Crystal record: CoNbSe2Te2 (Pm)

CoNbSe2Te2 was built from RhNbSe2Te2 (Pm; itself made from PtTe2 by substitution) by replacing Rh by Co.

Method
The geometry is from r2SCAN+rVV10 (VASP, 450 eV cutoff) under symmetry constraints. Single-point runs followed with the hybrid HSE06 (VASP) and the hybrid N12-SX (VASP). Values from rev-vdW-DF2 (VASP) follow a separate relaxation.

Computing times, on virtual CPUs of a shared AMD EPYC server
Method | k-points | One run
r2SCAN+rVV10 (VASP) | 6×11×6 | 4.2 min on 6 CPUs
rev-vdW-DF2 (VASP) | 6×11×6 | 2.7 min on 2 CPUs
r2SCAN+rVV10 (VASP, second run) | 6×11×6 | 8.3 min on 2 CPUs
HSE06 (VASP) | 6×10×6 | 20 min on 16 CPUs
N12-SX (VASP) | 4×6×4 | 11 min on 16 CPUs
One run is the wall time to compute the 6-atom cell from scratch, at fixed geometry with those k-points, plus any analysis of its bands, orbitals and charges, which differs between methods. HSE06 (VASP) takes its exact exchange from every second k-point along each axis.

The properties listed below are for a state with no moment on Co. Spin-orbit coupling is left out of the properties listed below, though the crystal holds Te. N12-SX is a screened hybrid of the Minnesota family, on a nonseparable gradient form that was fitted to molecules and solids.

Structure
data_CoNbSe2Te2
_symmetry_space_group_name_H-M 'Pm'
_symmetry_Int_Tables_number 6
_cell_length_a 6.149
_cell_length_b 3.515
_cell_length_c 6.557
_cell_angle_alpha 90
_cell_angle_beta 93.44
_cell_angle_gamma 90
loop_
_atom_site_label
_atom_site_fract_x
_atom_site_fract_y
_atom_site_fract_z
Se1 0.637 0 0.8132
Se2 0.1738 0.5 0.7242
Nb1 0.0448 0 0.9677
Co1 0.4639 0.5 0.0002
Te1 0.8237 0.5 0.2301
Te2 0.3568 0 0.2646

Nb has 3 Se at 2.53 to 2.65 and 3 Te at 2.65 to 2.86 Å; Co has 3 Se at 2.42 to 2.46 and 3 Te at 2.58 to 2.60 Å.

Properties
Method | Band gap (eV) | Formation energy (eV/atom) | Volume per atom (Å³)
r2SCAN+rVV10 | 0.24 | −0.468 | 23.57
HSE06 | 0.47 | n/a | n/a
rev-vdW-DF2 | 0.00 | −0.430 | 23.02
N12-SX | 0.40 | n/a | n/a